Relaxed structures from a DFT study of interstitial Ni in Si2ON2 (Cmc21)

They can include metastable forms and reference structures, such as a clean host or a free molecule. Learned potentials proposed many of the starting structures, and made any amorphous part.

A periodic cell (N64NiO32Si64, charge -1, atomic moments summing to 0.8 μB), relaxed in r2SCAN:
161
Lattice="-8.8846 0 9.712 8.8846 0 9.712 -8.8846 11.0019 0" pbc="T T T"
N -6.404 7.594 0.755
Si -1.619 4.646 2.389
Si -6.015 7.419 2.42
Si -7.305 10.171 2.437
Si -2.88 1.885 2.474
O -4.442 7.089 2.648
O -8.868 9.823 2.699
N -1.914 0.654 3.21
N 1.946 0.681 3.191
N -2.508 3.414 3.197
N -6.925 6.165 3.173
N -6.371 8.931 3.186
Si -7.296 6.318 4.843
Si -1.589 6.318 4.843
Si -1.556 0.814 4.873
Si 1.585 0.831 4.869
Si -6.013 3.565 4.863
Si -2.871 3.564 4.863
Si -11.751 9.079 4.853
Si -6.011 9.077 4.861
O 0.013 1.146 5.132
O -4.442 3.886 5.133
O -8.865 6.665 5.086
O -4.442 9.406 5.112
N -6.396 2.058 5.62
N -2.489 2.057 5.621
N 2.501 2.079 5.616
N -6.934 4.815 5.611
N -1.95 4.814 5.611
N -6.374 7.562 5.608
N -2.511 7.561 5.608
N -10.821 10.31 5.624
N -6.933 10.319 5.617
Si -6.017 1.915 7.289
Si -2.868 1.914 7.29
Si 2.869 1.955 7.305
Si -7.305 4.67 7.282
Si -1.58 4.669 7.282
Si 1.557 4.688 7.265
Si -11.744 7.435 7.274
Si -6.012 7.42 7.283
Si -2.873 7.419 7.284
Si -10.441 10.174 7.294
Si -7.295 10.186 7.295
Si -1.59 10.185 7.295
O -4.442 1.579 7.535
O 4.442 1.574 7.499
O -8.875 4.34 7.521
O -0.01 4.34 7.521
O -4.443 7.075 7.535
O -8.868 9.849 7.536
N -6.958 0.686 8.047
N -1.927 0.685 8.048
N 1.949 0.694 8.049
N -6.375 3.431 8.04
N -2.51 3.43 8.04
N 2.53 3.49 7.991
N -10.796 6.207 8.023
N -6.948 6.184 8.037
N -1.938 6.183 8.037
N 1.912 6.208 8.022
N -11.37 8.94 8.043
N -6.368 8.933 8.037
N -2.516 8.932 8.037
Si 3.237 3.97 9.527
Si -7.334 0.833 9.722
Si -1.55 0.833 9.722
Si 1.596 0.817 9.737
Si 7.288 0.817 9.737
Si -6.014 3.573 9.715
Si -2.871 3.572 9.715
Si -10.462 6.337 9.712
Si -7.312 6.318 9.713
Si -1.573 6.317 9.713
Si 1.577 6.338 9.711
Si -14.903 9.091 9.712
Si -11.75 9.091 9.712
Si -6.015 9.065 9.718
Si -2.869 9.065 9.718
O -13.326 9.416 9.947
O -8.901 1.16 9.977
O 0.016 1.161 9.978
O -4.442 3.897 9.967
O -8.883 6.632 9.976
O -0.002 6.632 9.975
O -4.442 9.412 9.979
Ni 4.442 2.279 10.13
N -10.906 4.837 10.448
N 2.022 4.838 10.448
N 2.574 1.936 10.526
N 6.311 1.936 10.526
N -6.388 2.066 10.469
N -2.497 2.065 10.47
N -6.942 4.809 10.462
N -1.943 4.809 10.462
N -6.364 7.545 10.46
N -2.521 7.545 10.46
N -11.366 7.593 10.468
N -15.829 10.329 10.474
N -10.824 10.328 10.474
N -6.998 10.259 10.458
N -1.888 10.258 10.458
Si -6.02 1.927 12.145
Si -2.865 1.926 12.145
Si 1.62 4.646 12.1
Si -7.339 4.665 12.13
Si -1.545 4.665 12.13
Si -11.754 7.418 12.132
Si -6.014 7.411 12.138
Si -2.87 7.41 12.139
Si -10.465 10.17 12.149
Si -7.331 10.157 12.142
Si -1.554 10.157 12.142
Si 2.879 1.885 12.186
O -8.917 4.343 12.331
O 0.032 4.343 12.33
O -4.442 1.617 12.392
O -4.442 7.079 12.401
O -8.901 9.822 12.411
O 4.442 1.526 12.59
N -1.947 0.681 12.904
N 1.913 0.655 12.921
N -6.407 3.434 12.896
N -2.477 3.433 12.896
N 2.509 3.415 12.908
N -10.845 6.165 12.885
N -6.965 6.181 12.879
N -1.92 6.18 12.879
N -11.398 8.93 12.898
N -6.386 8.923 12.89
N -2.498 8.922 12.891
Si -1.585 0.831 14.582
Si 1.556 0.814 14.584
Si -6.02 3.588 14.57
Si -2.864 3.587 14.57
Si -7.332 6.338 14.552
Si -1.552 6.337 14.552
Si -11.758 9.076 14.574
Si -6.018 9.079 14.564
O -0.013 1.145 14.844
O -4.442 3.926 14.788
O -8.904 6.665 14.798
O -4.442 9.399 14.809
N -2.501 2.079 15.329
N -6.967 4.83 15.299
N -1.917 4.829 15.3
N -6.406 7.574 15.311
N -2.479 7.573 15.312
N -10.837 10.318 15.33
N -6.947 10.31 15.336
Si -2.869 1.955 17.017
Si -1.557 4.687 16.977
Si -6.025 7.436 16.985
Si -7.328 10.175 17.006
O -4.442 7.175 17.169
O -8.901 9.848 17.247
N -2.529 3.489 17.703
N -1.95 0.693 17.762
N -6.398 8.941 17.755
O -4.442 5.114 18.956
Si -3.237 3.969 19.24

A periodic cell (N64NiO32Si64, charge +1, atomic moments summing to 1 μB), relaxed in r2SCAN:
161
Lattice="-8.8846 0 9.712 8.8846 0 9.712 -8.8846 11.0019 0" pbc="T T T"
N -6.386 7.574 0.756
Si -2.881 1.918 2.428
Si -1.593 4.673 2.444
Si -6.019 7.428 2.43
Si -7.315 10.179 2.43
O -4.448 7.094 2.683
O -8.885 9.855 2.683
N -1.942 0.691 3.18
N 1.942 0.691 3.18
N -2.516 3.438 3.179
N -6.946 6.186 3.185
N -6.383 8.941 3.181
Si -1.572 0.833 4.856
Si 1.572 0.833 4.857
Si -6.026 3.578 4.853
Si -2.886 3.584 4.862
Si -7.318 6.338 4.855
Si -1.575 6.335 4.853
Si -11.755 9.086 4.854
Si -6.014 9.086 4.854
O 0 1.165 5.1
O -4.457 3.919 5.106
O -8.884 6.672 5.113
O -4.442 9.41 5.103
N -6.384 2.067 5.605
N -2.505 2.074 5.607
N 2.505 2.074 5.607
N -6.977 4.812 5.613
N -1.946 4.823 5.602
N -6.381 7.571 5.607
N -2.501 7.571 5.607
N -10.826 10.324 5.61
N -6.944 10.324 5.61
Si -6.007 1.911 7.272
Si -2.867 1.925 7.284
Si 2.866 1.925 7.284
Si -7.296 4.678 7.287
Si -1.573 4.676 7.279
Si 1.572 4.676 7.279
Si -11.762 7.436 7.277
Si -6.007 7.436 7.277
Si -2.869 7.426 7.283
Si -10.455 10.177 7.284
Si -7.314 10.177 7.284
Si -1.571 10.174 7.282
O -4.439 1.593 7.531
O 4.438 1.593 7.531
O 0 4.345 7.517
O -4.442 7.095 7.53
O -8.885 9.845 7.531
O -8.885 4.314 7.675
N -6.944 0.687 8.036
N -1.938 0.687 8.037
N 1.937 0.687 8.037
N -6.366 3.434 8.026
N -2.505 3.439 8.036
N 2.505 3.439 8.037
N -10.817 6.195 8.03
N -6.952 6.194 8.03
N -1.94 6.186 8.034
N 1.939 6.186 8.034
N -11.389 8.939 8.039
N -6.38 8.939 8.039
N -2.499 8.936 8.037
Si -7.312 0.831 9.708
Si -1.571 0.831 9.712
Si 1.572 0.831 9.712
Si 7.312 0.831 9.707
Si -5.986 3.564 9.695
Si -2.863 3.587 9.713
Si 2.863 3.587 9.713
Si 5.987 3.564 9.695
Si -1.57 6.337 9.708
Si 1.57 6.336 9.708
Si -10.448 6.379 9.696
Si -7.321 6.379 9.695
Si -14.909 9.084 9.712
Si -11.77 9.091 9.71
Si -5.999 9.091 9.71
Si -2.86 9.084 9.712
Ni -8.885 4.075 9.799
O -8.884 1.211 9.951
O 0 1.154 9.965
O -4.44 3.937 9.972
O 4.44 3.937 9.972
O 0 6.664 9.954
O -8.884 6.779 9.966
O -13.339 9.42 9.961
O -4.431 9.42 9.96
N -10.75 4.789 10.422
N -7.019 4.789 10.422
N -6.372 2.07 10.462
N -2.504 2.073 10.462
N 2.504 2.073 10.462
N 6.373 2.07 10.462
N -1.938 4.826 10.464
N 1.938 4.826 10.464
N -11.414 7.565 10.462
N -6.356 7.565 10.462
N -2.498 7.573 10.468
N -15.844 10.325 10.464
N -10.831 10.32 10.464
N -6.939 10.319 10.464
N -1.926 10.325 10.464
Si -6.004 1.918 12.14
Si -2.862 1.925 12.138
Si 2.862 1.925 12.138
Si -1.569 4.677 12.138
Si 1.569 4.677 12.138
Si -11.768 7.434 12.141
Si -6.002 7.434 12.141
Si -2.865 7.428 12.142
Si -10.456 10.175 12.136
Si -7.314 10.175 12.136
Si -1.57 10.179 12.143
Si -7.292 4.673 12.157
O -8.885 4.312 12.297
O -4.435 1.599 12.387
O 4.435 1.599 12.387
O 0 4.349 12.386
O -4.437 7.094 12.395
O -8.885 9.843 12.381
N -1.936 0.684 12.891
N 1.936 0.684 12.891
N -6.369 3.438 12.891
N -2.495 3.436 12.893
N 2.495 3.436 12.893
N -10.827 6.184 12.881
N -6.942 6.184 12.881
N -1.938 6.186 12.897
N -11.386 8.936 12.893
N -6.384 8.936 12.893
N -2.501 8.94 12.893
Si -1.569 0.827 14.565
Si 1.569 0.827 14.565
Si -5.999 3.584 14.574
Si -2.858 3.579 14.565
Si -7.309 6.335 14.566
Si -1.566 6.338 14.567
Si -11.756 9.084 14.568
Si -6.013 9.084 14.568
O 0 1.159 14.818
O -4.428 3.919 14.818
O -8.884 6.652 14.791
O -4.442 9.41 14.815
N -2.501 2.067 15.318
N -6.939 4.823 15.314
N -1.907 4.812 15.325
N -6.384 7.571 15.319
N -2.503 7.571 15.319
N -10.825 10.321 15.321
N -6.945 10.321 15.321
Si -2.878 1.911 16.984
Si -1.588 4.678 16.999
Si -6.016 7.426 16.996
Si -7.314 10.174 16.994
O -4.442 7.095 17.242
O -8.885 9.853 17.245
N -1.94 0.687 17.748
N -2.519 3.434 17.738
N -6.385 8.936 17.749

A periodic cell (N32NiO16Si32, charge +2, atomic moments summing to 1.9 μB), relaxed in r2SCAN:
81
Lattice="8.8846 -5.5009 0 -8.8846 -5.5009 0 0 -5.5009 -9.712" pbc="T T T"
Si 2.86 -12.984 -9.702
Si -7.325 -10.217 -9.696
Si 1.64 -10.23 -9.667
Si -1.589 -10.137 -9.703
Si 7.314 -10.148 -9.71
Si 2.845 -7.462 -9.696
Si -2.901 -7.387 -9.704
O -4.471 -12.583 -9.57
O 0.042 -9.722 -9.634
O 0.002 -15.353 -9.457
O 4.412 -12.596 -9.439
N 2.509 -14.491 -8.959
N -2.5 -14.399 -8.973
N -6.977 -11.741 -8.954
N 1.903 -11.743 -8.961
N 6.924 -11.656 -8.965
N -1.942 -11.644 -8.983
N -2.494 -8.902 -8.966
N 2.55 -8.99 -8.946
Si 1.561 -11.873 -7.267
Si -1.582 -11.802 -7.289
Si -6.019 -9.126 -7.28
Si -2.884 -9.055 -7.281
Si 2.904 -9.125 -7.257
Si 6.032 -9.059 -7.292
Si 1.551 -6.379 -7.272
Si -1.576 -6.313 -7.288
O -0.018 -12.159 -7.05
O -4.443 -9.433 -7.04
O 4.475 -9.434 -7.017
O -0.02 -6.701 -7.033
N -2.527 -13.032 -6.554
N 2.484 -13.116 -6.528
N -6.964 -10.359 -6.527
N 1.958 -10.364 -6.528
N -1.923 -10.281 -6.548
N 7.004 -10.277 -6.542
N 2.497 -7.613 -6.53
N -2.54 -7.532 -6.541
Si 1.571 -10.197 -4.859
Si -1.567 -10.14 -4.871
Si 2.874 -7.461 -4.861
Si -6.012 -7.446 -4.866
Si -2.883 -7.391 -4.865
Si 5.998 -7.387 -4.883
Si 1.578 -4.709 -4.859
Si -1.558 -4.636 -4.865
O 0.009 -9.853 -4.599
O -4.457 -7.088 -4.584
O 4.431 -7.097 -4.597
O 0.02 -4.313 -4.485
N 1.913 -11.728 -4.105
N -1.968 -11.647 -4.118
N -6.36 -8.973 -4.106
N 2.519 -8.976 -4.098
N -2.489 -8.898 -4.11
N 6.398 -8.891 -4.116
N 1.932 -6.224 -4.107
N -1.947 -6.144 -4.117
Si -7.349 -6.354 -2.451
Si 1.571 -6.419 -2.452
Si -1.547 -6.316 -2.464
Si 7.245 -6.3 -2.452
Si 2.929 -3.625 -2.459
Si -2.901 -3.539 -2.463
Si 2.88 -9.141 -2.429
Si -2.834 -9.038 -2.44
O 0.003 -6.689 -2.18
O -4.427 -3.993 -2.161
O -0.059 -1.337 -2.211
O -4.409 -9.392 -2.133
Ni 0.217 -3.465 -1.864
N 1.918 -10.379 -1.673
N -1.898 -10.285 -1.69
N -6.572 -7.701 -1.65
N 2.516 -7.615 -1.673
N -2.504 -7.509 -1.692
N 6.326 -7.535 -1.682
N 1.865 -4.822 -1.709
N -1.759 -4.689 -1.742
Si -2.88 -7.398 -0.019

A periodic cell (N32NiO16Si32, charge +2, atomic moments summing to 1.9 μB), relaxed in r2SCAN:
81
Lattice="8.8846 -5.5009 0 -8.8846 -5.5009 0 0 -5.5009 -9.712" pbc="T T T"
Si -2.856 -12.96 -9.691
Si 2.887 -12.877 -9.701
Si -1.573 -10.212 -9.696
Si 7.227 -10.233 -9.662
Si -7.31 -10.127 -9.701
Si 1.56 -10.136 -9.707
Si -2.876 -7.48 -9.7
O -0.061 -15.217 -9.618
O -4.423 -12.574 -9.58
O -0.015 -9.843 -9.459
O 4.459 -12.589 -9.435
N 2.474 -14.39 -8.961
N -1.913 -11.739 -8.955
N 6.969 -11.744 -8.957
N -6.953 -11.632 -8.978
N 1.948 -11.645 -8.962
N -2.528 -8.99 -8.959
N 2.49 -8.886 -8.97
N 6.318 -8.989 -8.944
Si -1.564 -11.873 -7.271
Si 1.565 -11.8 -7.285
Si -2.886 -9.122 -7.281
Si 5.97 -9.119 -7.254
Si -6.02 -9.045 -7.277
Si 2.844 -9.048 -7.289
Si -1.572 -6.372 -7.264
Si 1.57 -6.293 -7.286
O 0.008 -12.186 -7.028
O -4.461 -9.422 -7.036
O 4.4 -9.424 -7.011
O 0.007 -6.656 -7.047
N 2.517 -7.521 -6.551
N -2.505 -13.11 -6.527
N 2.524 -13.022 -6.538
N -1.949 -10.358 -6.528
N 6.916 -10.361 -6.528
N -6.981 -10.271 -6.544
N 1.878 -10.267 -6.543
N -2.498 -7.613 -6.526
Si -1.591 -10.207 -4.863
Si 1.544 -10.128 -4.868
Si 5.999 -7.456 -4.859
Si -6.015 -7.379 -4.863
Si -2.886 -7.443 -4.865
Si 2.874 -7.38 -4.88
Si -1.584 -4.691 -4.859
Si 1.553 -4.628 -4.867
O -4.439 -7.083 -4.58
O 4.443 -7.091 -4.594
O -0.023 -4.347 -4.593
O -0.033 -9.814 -4.526
N -1.945 -11.719 -4.105
N 1.937 -11.633 -4.111
N -2.535 -8.97 -4.103
N 6.352 -8.972 -4.098
N -6.41 -8.886 -4.107
N 2.465 -8.879 -4.112
N -1.925 -6.224 -4.103
N 1.958 -6.135 -4.114
Si -2.942 -9.125 -2.459
Si 2.88 -9.031 -2.459
Si -7.352 -6.299 -2.459
Si 7.302 -6.411 -2.45
Si -1.547 -6.34 -2.45
Si 1.634 -6.287 -2.447
Si -2.898 -3.629 -2.429
Si 2.819 -3.522 -2.436
O -0.016 -12.179 -2.175
O 4.41 -9.482 -2.163
O 0.048 -6.824 -2.202
O -4.489 -9.37 -2.128
Ni -0.29 -8.885 -1.796
N -1.885 -10.32 -1.702
N 1.752 -10.182 -1.731
N 6.354 -7.608 -1.671
N -6.397 -7.496 -1.69
N 2.547 -7.524 -1.678
N -1.939 -4.871 -1.672
N 1.889 -4.772 -1.686
N -2.3 -7.704 -1.643
Si 2.867 -1.885 -0.019

A periodic cell (N32NiO16Si32), relaxed in r2SCAN:
81
Lattice="8.8846 -5.5009 0 -8.8846 -5.5009 0 0 -5.5009 -9.712" pbc="T T T"
Si -1.581 -10.163 -9.709
Si 7.297 -10.157 -9.664
O 0.018 -15.224 -9.531
O 4.434 -12.575 -9.479
O -4.469 -12.524 -9.482
O -0.004 -9.83 -9.469
N -2.588 -14.422 -8.985
N 2.518 -14.427 -8.971
N -6.989 -11.684 -8.98
N -1.947 -11.679 -8.96
N 1.935 -11.673 -8.966
N 6.949 -11.708 -8.982
N -2.532 -8.937 -8.959
N 2.518 -8.924 -8.964
Ni 8.674 -9.828 -7.564
Si -1.582 -11.804 -7.285
Si 1.571 -11.801 -7.292
Si -6.043 -9.066 -7.289
Si -2.902 -9.058 -7.279
Si 2.901 -9.058 -7.286
Si 6.036 -9.06 -7.287
Si 1.504 -6.352 -7.304
Si -1.495 -6.339 -7.318
O -0.004 -12.118 -7.037
O -4.478 -9.418 -7.011
O 4.468 -9.414 -7.002
O 0.007 -6.945 -6.975
N -7.079 -10.278 -6.553
N 2.551 -7.524 -6.555
N -2.493 -13.052 -6.525
N 2.485 -13.054 -6.539
N -1.964 -10.297 -6.529
N 1.955 -10.294 -6.54
N 7.032 -10.285 -6.513
N -2.533 -7.53 -6.548
Si -1.575 -10.155 -4.857
Si 1.573 -10.155 -4.869
Si -6.017 -7.408 -4.866
Si -2.876 -7.408 -4.868
Si 2.882 -7.402 -4.873
Si 6.018 -7.401 -4.851
Si -1.568 -4.657 -4.808
Si 1.55 -4.657 -4.834
O 0.001 -9.835 -4.626
O -4.449 -7.086 -4.611
O 4.449 -7.074 -4.599
O -0.005 -4.337 -4.492
N -1.942 -11.663 -4.093
N 1.939 -11.669 -4.114
N -6.383 -8.922 -4.117
N -2.493 -8.913 -4.1
N 2.498 -8.912 -4.117
N 6.374 -8.917 -4.099
N -1.958 -6.171 -4.098
N 1.946 -6.171 -4.113
Si -2.866 -9.069 -2.423
Si 2.869 -9.063 -2.445
Si -7.316 -6.319 -2.442
Si -1.582 -6.321 -2.426
Si 1.566 -6.317 -2.437
Si 7.308 -6.306 -2.414
Si -2.875 -3.567 -2.427
Si 2.872 -3.571 -2.439
O -0.002 -12.139 -2.184
O -4.443 -9.396 -2.196
O 4.437 -9.391 -2.186
O -0.006 -6.644 -2.195
N -1.946 -10.303 -1.651
N 1.955 -10.312 -1.691
N -6.394 -7.564 -1.688
N -2.512 -7.552 -1.674
N 2.49 -7.559 -1.683
N 6.383 -7.562 -1.68
N -1.951 -4.809 -1.672
N 1.941 -4.808 -1.681
Si -2.904 -7.396 -0.009
Si 2.866 -7.407 -0.013
Si -7.289 -4.66 -0.021
Si 1.571 -4.657 -0.005
Si -2.885 -1.926 -0.012
Si 2.857 -1.909 -0.015

A periodic cell (N64NiO32Si64), relaxed in r2SCAN:
161
Lattice="-8.8846 0 9.712 8.8846 0 9.712 -8.8846 11.0019 0" pbc="T T T"
N -6.386 7.57 0.758
Ni -0.216 1.175 2.155
Si -2.851 1.934 2.422
Si -1.574 4.678 2.424
Si -6.007 7.436 2.432
Si -7.369 10.147 2.421
Si -10.368 10.168 2.396
O -4.438 7.093 2.677
O -8.869 9.561 2.742
N -1.858 0.712 3.209
N 1.826 0.711 3.173
N -2.502 3.443 3.185
N -6.941 6.194 3.182
N -6.339 8.967 3.17
Si -11.758 9.091 4.841
Si -1.565 0.838 4.912
Si 1.558 0.833 4.888
Si -6.015 3.585 4.855
Si -2.874 3.585 4.86
Si -7.314 6.336 4.854
Si -1.57 6.329 4.859
Si -6 9.086 4.85
O -4.444 3.912 5.106
O -8.884 6.658 5.106
O -4.432 9.409 5.122
O 0 1.155 5.219
N -6.383 2.072 5.609
N -2.511 2.078 5.625
N 2.513 2.067 5.61
N -6.944 4.824 5.61
N -1.942 4.819 5.615
N -6.383 7.576 5.605
N -2.498 7.566 5.611
N -10.84 10.325 5.623
N -6.934 10.321 5.61
Si -6.012 1.928 7.28
Si -2.872 1.928 7.301
Si 2.877 1.923 7.29
Si -7.317 4.676 7.282
Si -1.573 4.675 7.29
Si 1.57 4.674 7.286
Si -11.756 7.431 7.28
Si -6.015 7.426 7.28
Si -2.871 7.42 7.283
Si -10.462 10.175 7.295
Si -7.312 10.175 7.286
Si -1.573 10.184 7.302
O -4.443 1.603 7.539
O 4.448 1.599 7.533
O -0.001 4.346 7.531
O -8.888 4.351 7.528
O -4.444 7.095 7.526
O -8.886 9.852 7.528
N -6.926 0.679 8.035
N -1.944 0.686 8.05
N 1.944 0.683 8.041
N -6.386 3.436 8.038
N 2.495 3.432 8.04
N -10.829 6.192 8.038
N -6.944 6.186 8.038
N -1.945 6.182 8.043
N 1.94 6.183 8.042
N -11.388 8.937 8.048
N -6.388 8.934 8.039
N -2.506 8.931 8.03
N -2.497 3.435 8.052
Si -7.279 0.829 9.705
Si -1.574 0.832 9.725
Si 1.575 0.834 9.717
Si -6.005 3.585 9.709
Si -2.867 3.582 9.725
Si 2.859 3.587 9.716
Si -10.463 6.332 9.713
Si -7.315 6.329 9.711
Si -1.576 6.329 9.718
Si 1.565 6.332 9.716
Si -14.902 9.073 9.709
Si -11.76 9.084 9.72
Si -6.02 9.08 9.713
Si -2.883 9.062 9.701
Si 7.305 0.835 9.766
O -8.857 1.262 9.901
O 0.001 1.16 9.963
O -4.438 3.919 9.963
O 4.421 3.955 9.952
O -8.888 6.648 9.96
O -0.005 6.666 9.96
O -13.334 9.415 9.963
O -4.449 9.406 9.954
N 6.307 2.074 10.439
N -1.932 10.286 10.443
N -6.354 2.065 10.463
N -2.516 2.065 10.48
N 2.517 2.068 10.471
N -10.835 4.818 10.465
N -6.944 4.815 10.465
N -1.935 4.816 10.475
N 1.92 4.818 10.468
N -11.387 7.573 10.472
N -6.389 7.569 10.467
N -2.512 7.561 10.466
N -15.851 10.311 10.459
N -10.831 10.322 10.475
N -6.945 10.322 10.467
Si -6.032 1.923 12.145
Si 2.893 1.921 12.147
Si -7.313 4.677 12.138
Si 1.568 4.679 12.146
Si -11.751 7.425 12.147
Si -6.015 7.426 12.141
Si -2.871 7.447 12.145
Si -10.46 10.177 12.148
Si -7.312 10.178 12.142
Si -2.891 1.917 12.155
Si -1.577 4.679 12.151
O -4.468 1.569 12.417
O 4.466 1.583 12.417
O -8.885 4.343 12.38
O -0.004 4.356 12.406
O -4.443 7.107 12.391
O -8.885 9.863 12.391
N -1.955 0.681 12.907
N 1.955 0.684 12.896
N -6.39 3.434 12.896
N -2.513 3.434 12.899
N 2.51 3.438 12.892
N -10.82 6.184 12.897
N -6.943 6.183 12.896
N -1.948 6.196 12.896
N -11.38 8.933 12.904
N -6.389 8.934 12.895
N -2.512 8.974 12.878
Si -1.571 0.831 14.578
Si 1.575 0.83 14.566
Si -6.012 3.58 14.57
Si -2.869 3.581 14.577
Si -7.311 6.329 14.57
Si -1.572 6.339 14.567
Si -11.746 9.083 14.58
Si -6.016 9.081 14.568
O 0.004 1.158 14.809
O -4.443 3.906 14.818
O -8.883 6.652 14.817
O -4.446 9.409 14.818
N -2.492 2.073 15.334
N -6.943 4.816 15.324
N -1.945 4.827 15.322
N -6.384 7.569 15.322
N -2.498 7.583 15.319
N -10.82 10.324 15.336
N -6.946 10.32 15.323
Si -2.86 1.92 17.011
Si -1.576 4.681 16.996
Si -6.015 7.42 16.995
Si -7.312 10.172 16.996
O -4.442 7.098 17.239
O -8.883 9.854 17.252
N -2.51 3.446 17.746
N -6.383 8.931 17.748
N -1.935 0.688 17.779
Si -2.9 3.597 19.412

A periodic cell (N32NiO16Si32, charge -2), relaxed in r2SCAN:
81
Lattice="8.8846 -5.5009 0 -8.8846 -5.5009 0 0 -5.5009 -9.712" pbc="T T T"
Si -2.898 -12.911 -9.684
Si 2.821 -12.912 -9.686
Si -7.35 -10.176 -9.67
Si -1.617 -10.16 -9.69
Si 1.543 -10.162 -9.69
Si 7.274 -10.176 -9.67
O -4.475 -12.604 -9.454
O 4.399 -12.608 -9.455
O -0.037 -9.852 -9.479
O -0.038 -15.375 -9.376
N -2.521 -14.424 -8.94
N 2.444 -14.424 -8.94
N -6.954 -11.678 -8.932
N -1.986 -11.668 -8.93
N 1.91 -11.67 -8.93
N 6.877 -11.676 -8.931
N -2.524 -8.917 -8.933
N 2.451 -8.918 -8.934
Si -6.061 -9.073 -7.27
Si 5.984 -9.072 -7.271
Si -1.62 -6.337 -7.264
Si 1.543 -6.338 -7.265
Si -1.629 -11.787 -7.229
Si 1.55 -11.787 -7.23
Si -2.891 -9.106 -7.237
Si 2.815 -9.107 -7.237
O -4.491 -9.369 -7.065
O 4.415 -9.371 -7.061
O -0.038 -6.615 -7.059
O -0.04 -12.106 -7.035
N -2.517 -13.089 -6.523
N 2.436 -13.09 -6.523
N -6.968 -10.327 -6.511
N 6.892 -10.325 -6.512
N -2.528 -7.573 -6.51
N 2.451 -7.573 -6.51
N -2.095 -10.366 -6.447
N 2.018 -10.367 -6.449
O -0.038 -9.356 -5.495
Si -6.047 -7.405 -4.861
Si 5.97 -7.404 -4.86
Si -2.897 -7.431 -4.838
Si 2.821 -7.432 -4.839
Si -1.622 -4.66 -4.84
Si 1.544 -4.66 -4.839
Si -1.36 -10.091 -4.726
Si 1.281 -10.092 -4.724
O -4.47 -7.083 -4.622
O 4.393 -7.08 -4.624
O -0.039 -4.331 -4.611
N -1.96 -11.713 -4.138
N 1.886 -11.712 -4.136
N -6.395 -8.936 -4.093
N -2.541 -8.911 -4.072
N 2.467 -8.914 -4.074
N 6.317 -8.936 -4.093
N -1.978 -6.17 -4.083
N 1.901 -6.172 -4.084
Ni -0.039 -9.965 -2.839
Si -7.484 -6.308 -2.493
Si 7.411 -6.305 -2.495
Si -2.885 -9.064 -2.415
Si 2.809 -9.065 -2.416
Si -1.62 -6.298 -2.409
Si 1.543 -6.299 -2.41
Si -2.925 -3.53 -2.411
Si 2.849 -3.532 -2.411
O -0.039 -6.6 -2.155
O -4.461 -9.382 -2.137
O 4.385 -9.383 -2.136
O -0.037 -1.522 -2.034
N -6.403 -7.513 -1.685
N 6.328 -7.513 -1.684
N -2.005 -4.792 -1.654
N 1.93 -4.794 -1.654
N -1.924 -10.289 -1.636
N 1.846 -10.29 -1.638
N 2.442 -7.55 -1.645
N -2.519 -7.549 -1.643
Si -2.906 -1.915 -0.008
Si 2.831 -1.916 -0.008

A periodic cell (N32NiO16Si32, charge -4), relaxed in r2SCAN:
81
Lattice="8.8846 -5.5009 0 -8.8846 -5.5009 0 0 -5.5009 -9.712" pbc="T T T"
Si 2.856 -12.918 -9.705
Si -7.218 -10.247 -9.696
Si -1.657 -10.246 -9.698
Si 1.54 -10.14 -9.69
Si 7.355 -10.14 -9.691
Si -2.848 -7.417 -9.705
O 0.087 -15.482 -9.5
O 4.446 -12.623 -9.517
O -0.077 -9.975 -9.511
N 2.513 -14.434 -8.952
N 1.942 -11.691 -8.962
N 6.95 -11.689 -8.963
N -2.504 -8.933 -8.952
N -2.288 -14.378 -8.94
N -6.817 -11.707 -8.928
N -2.052 -11.706 -8.929
N 2.298 -8.882 -8.933
Ni 4.45 -8.927 -8.911
Si -1.597 -11.88 -7.303
Si 1.602 -11.779 -7.285
Si -6.021 -9.09 -7.281
Si -2.854 -9.09 -7.282
Si 1.607 -6.379 -7.303
Si -1.592 -6.278 -7.286
Si 3.197 -9.06 -7.219
Si 5.695 -9.061 -7.215
O 0.013 -12.086 -7.06
O -0.004 -6.586 -7.064
O -4.437 -9.376 -7.021
N -2.468 -13.077 -6.482
N 2.474 -13.084 -6.53
N -6.923 -10.337 -6.53
N -1.953 -10.337 -6.53
N 2.068 -10.329 -6.516
N 6.828 -10.328 -6.517
N -2.463 -7.583 -6.531
N 2.476 -7.576 -6.481
O 4.446 -9.176 -5.952
Si -1.55 -10.21 -4.867
Si 1.636 -10.178 -4.881
Si -6.027 -7.451 -4.858
Si -2.846 -7.451 -4.858
Si 2.918 -7.45 -4.854
Si 5.977 -7.45 -4.854
Si -1.625 -4.677 -4.882
Si 1.561 -4.708 -4.866
O 0.036 -9.912 -4.672
O -0.024 -4.41 -4.671
O -4.436 -7.197 -4.639
O 4.447 -6.989 -4.467
N -1.936 -11.699 -4.092
N 1.995 -11.683 -4.094
N -6.448 -8.942 -4.101
N -2.425 -8.942 -4.103
N 6.455 -8.91 -4.05
N -1.982 -6.182 -4.096
N 1.947 -6.197 -4.091
N 2.439 -8.909 -4.049
O -4.437 -9.527 -2.382
Si -2.86 -9.095 -2.418
Si 2.856 -9.068 -2.414
Si -7.238 -6.36 -2.411
Si -1.636 -6.36 -2.412
Si 1.545 -6.326 -2.428
Si 7.35 -6.327 -2.429
Si -2.848 -3.567 -2.415
Si 2.872 -3.593 -2.416
O 0.047 -12.153 -2.215
O 4.446 -9.282 -2.22
O -0.036 -6.649 -2.215
N -1.909 -10.33 -1.674
N 1.998 -10.342 -1.668
N -6.327 -7.592 -1.691
N -2.546 -7.592 -1.694
N 2.449 -7.572 -1.651
N 6.444 -7.572 -1.652
N -1.991 -4.841 -1.67
N 1.922 -4.829 -1.672
O -4.433 -6.163 -0.374
Si -5.651 -7.342 -0.002
Si -3.217 -7.343 -0.005
